Relaxed structures: CdF2

Films of CdF2 with (110) faces were cut to different thicknesses. Each has the bulk's composition, and bare surfaces. The in-plane lattice was held at the bulk's, and all atoms relaxed.

CdF2 (Fm-3m), relaxed in LDA (GPAW):
{"group": "Fm-3m", "cell": {"a": 5.291}, "sites": [["Cd", "4a", 0, 0, 0], ["F", "8c", 0.25, 0.25, 0.25]]}

The (110) surface of CdF2 (Fm-3m), 5.6 Å film, relaxed in LDA (GPAW):
9
Lattice="3.7411 0 0 0 5.2907 0 0 0 16.7451" pbc="T T F"
F 0 1.389 6.479
F 0 3.902 6.479
Cd 1.871 2.645 6.607
Cd 0 0 8.373
F 1.871 1.285 8.373
F 1.871 4.006 8.373
Cd 1.871 2.645 10.138
F 0 1.389 10.266
F 0 3.902 10.266

The (110) surface of CdF2 (Fm-3m), 7.5 Å film, relaxed in LDA (GPAW):
12
Lattice="3.7411 0 0 0 5.2907 0 0 0 18.6177" pbc="T T F"
F 0 1.393 6.454
F 0 3.898 6.454
Cd 1.871 2.645 6.668
Cd 0 0 8.25
F 1.871 1.302 8.423
F 1.871 3.989 8.423
F 0 1.344 10.195
F 0 3.947 10.195
Cd 1.871 2.645 10.368
Cd 0 0 11.95
F 1.871 1.252 12.164
F 1.871 4.038 12.164

The (110) surface of CdF2 (Fm-3m), 9.4 Å film, relaxed in LDA (GPAW):
15
Lattice="3.7411 0 0 0 5.2907 0 0 0 20.4903" pbc="T T F"
F 0 1.39 6.467
F 0 3.901 6.467
Cd 1.871 2.645 6.637
Cd 0 0 8.304
F 1.871 1.299 8.399
F 1.871 3.991 8.399
F 0 1.316 10.245
Cd 1.871 2.645 10.245
F 0 3.975 10.245
F 1.871 1.299 12.091
F 1.871 3.991 12.091
Cd 0 0 12.186
Cd 1.871 2.645 13.853
F 0 1.39 14.024
F 0 3.901 14.024

The (110) surface of CdF2 (Fm-3m), 11.2 Å film, relaxed in LDA (GPAW):
18
Lattice="3.7411 0 0 0 5.2907 0 0 0 22.3628" pbc="T T F"
F 0 1.391 6.464
F 0 3.9 6.464
Cd 1.871 2.645 6.652
Cd 0 0 8.281
F 1.871 1.301 8.411
F 1.871 3.989 8.411
F 0 1.322 10.223
F 0 3.969 10.223
Cd 1.871 2.645 10.293
Cd 0 0 12.07
F 1.871 1.323 12.14
F 1.871 3.967 12.14
F 0 1.344 13.952
F 0 3.947 13.952
Cd 1.871 2.645 14.082
Cd 0 0 15.71
F 1.871 1.254 15.899
F 1.871 4.037 15.899
